Relaxed structures: MoRh6Sn

Biaxial strain was applied to MoRh6Sn in the (001) plane. Positive strain is tensile. The atoms and the rest of the lattice relaxed, so that the only stress is the imposed one.

MoRh6Sn (P4/mmm), relaxed in r2SCAN (VASP):
{"group": "P4/mmm", "cell": {"a": 3.874, "c": 7.788}, "sites": [["Mo", "1a", 0, 0, 0], ["Rh", "1c", 0.5, 0.5, 0], ["Rh", "1d", 0.5, 0.5, 0.5], ["Rh", "4i", 0, 0.5, 0.2368], ["Sn", "1b", 0, 0, 0.5]]}

MoRh6Sn (P4/mmm), relaxed in PBEsol (GPAW):
{"group": "P4/mmm", "cell": {"a": 3.857, "c": 7.765}, "sites": [["Mo", "1a", 0, 0, 0], ["Rh", "1c", 0.5, 0.5, 0], ["Rh", "1d", 0.5, 0.5, 0.5], ["Rh", "4i", 0, 0.5, 0.2368], ["Sn", "1b", 0, 0, 0.5]]}

MoRh6Sn (P4/mmm), -2% biaxial strain in the (001) plane, relaxed in r2SCAN (VASP):
{"group": "P4/mmm", "cell": {"a": 3.796, "c": 7.944}, "sites": [["Mo", "1a", 0, 0, 0], ["Rh", "1c", 0.5, 0.5, 0], ["Rh", "1d", 0.5, 0.5, 0.5], ["Rh", "4i", 0, 0.5, 0.2366], ["Sn", "1b", 0, 0, 0.5]]}

MoRh6Sn (P4/mmm), -2% biaxial strain in the (001) plane, relaxed in PBEsol (GPAW):
{"group": "P4/mmm", "cell": {"a": 3.78, "c": 7.92}, "sites": [["Mo", "1a", 0, 0, 0], ["Rh", "1c", 0.5, 0.5, 0], ["Rh", "1d", 0.5, 0.5, 0.5], ["Rh", "4i", 0, 0.5, 0.2365], ["Sn", "1b", 0, 0, 0.5]]}

MoRh6Sn (P4/mmm), -1% biaxial strain in the (001) plane, relaxed in r2SCAN (VASP):
{"group": "P4/mmm", "cell": {"a": 3.835, "c": 7.866}, "sites": [["Mo", "1a", 0, 0, 0], ["Rh", "1c", 0.5, 0.5, 0], ["Rh", "1d", 0.5, 0.5, 0.5], ["Rh", "4i", 0, 0.5, 0.2367], ["Sn", "1b", 0, 0, 0.5]]}

MoRh6Sn (P4/mmm), -1% biaxial strain in the (001) plane, relaxed in PBEsol (GPAW):
{"group": "P4/mmm", "cell": {"a": 3.818, "c": 7.842}, "sites": [["Mo", "1a", 0, 0, 0], ["Rh", "1c", 0.5, 0.5, 0], ["Rh", "1d", 0.5, 0.5, 0.5], ["Rh", "4i", 0, 0.5, 0.2366], ["Sn", "1b", 0, 0, 0.5]]}

MoRh6Sn (P4/mmm), +1% biaxial strain in the (001) plane, relaxed in r2SCAN (VASP):
{"group": "P4/mmm", "cell": {"a": 3.913, "c": 7.712}, "sites": [["Mo", "1a", 0, 0, 0], ["Rh", "1c", 0.5, 0.5, 0], ["Rh", "1d", 0.5, 0.5, 0.5], ["Rh", "4i", 0, 0.5, 0.237], ["Sn", "1b", 0, 0, 0.5]]}

MoRh6Sn (P4/mmm), +1% biaxial strain in the (001) plane, relaxed in PBEsol (GPAW):
{"group": "P4/mmm", "cell": {"a": 3.896, "c": 7.689}, "sites": [["Mo", "1a", 0, 0, 0], ["Rh", "1c", 0.5, 0.5, 0], ["Rh", "1d", 0.5, 0.5, 0.5], ["Rh", "4i", 0, 0.5, 0.237], ["Sn", "1b", 0, 0, 0.5]]}

MoRh6Sn (P4/mmm), +2% biaxial strain in the (001) plane, relaxed in r2SCAN (VASP):
{"group": "P4/mmm", "cell": {"a": 3.951, "c": 7.635}, "sites": [["Mo", "1a", 0, 0, 0], ["Rh", "1c", 0.5, 0.5, 0], ["Rh", "1d", 0.5, 0.5, 0.5], ["Rh", "4i", 0, 0.5, 0.2371], ["Sn", "1b", 0, 0, 0.5]]}

MoRh6Sn (P4/mmm), +2% biaxial strain in the (001) plane, relaxed in PBEsol (GPAW):
{"group": "P4/mmm", "cell": {"a": 3.934, "c": 7.613}, "sites": [["Mo", "1a", 0, 0, 0], ["Rh", "1c", 0.5, 0.5, 0], ["Rh", "1d", 0.5, 0.5, 0.5], ["Rh", "4i", 0, 0.5, 0.2372], ["Sn", "1b", 0, 0, 0.5]]}

MoRh6Sn (P4/mmm), +2% biaxial strain in the (001) plane, other dimensions held, relaxed in r2SCAN (VASP):
{"group": "P4/mmm", "cell": {"a": 3.951, "c": 7.789}, "sites": [["Mo", "1a", 0, 0, 0], ["Rh", "1c", 0.5, 0.5, 0], ["Rh", "1d", 0.5, 0.5, 0.5], ["Rh", "4i", 0, 0.5, 0.2356], ["Sn", "1b", 0, 0, 0.5]]}

MoRh6Sn (P4/mmm), +2% biaxial strain in the (001) plane, other dimensions held, relaxed in PBEsol (GPAW):
{"group": "P4/mmm", "cell": {"a": 3.934, "c": 7.765}, "sites": [["Mo", "1a", 0, 0, 0], ["Rh", "1c", 0.5, 0.5, 0], ["Rh", "1d", 0.5, 0.5, 0.5], ["Rh", "4i", 0, 0.5, 0.2356], ["Sn", "1b", 0, 0, 0.5]]}
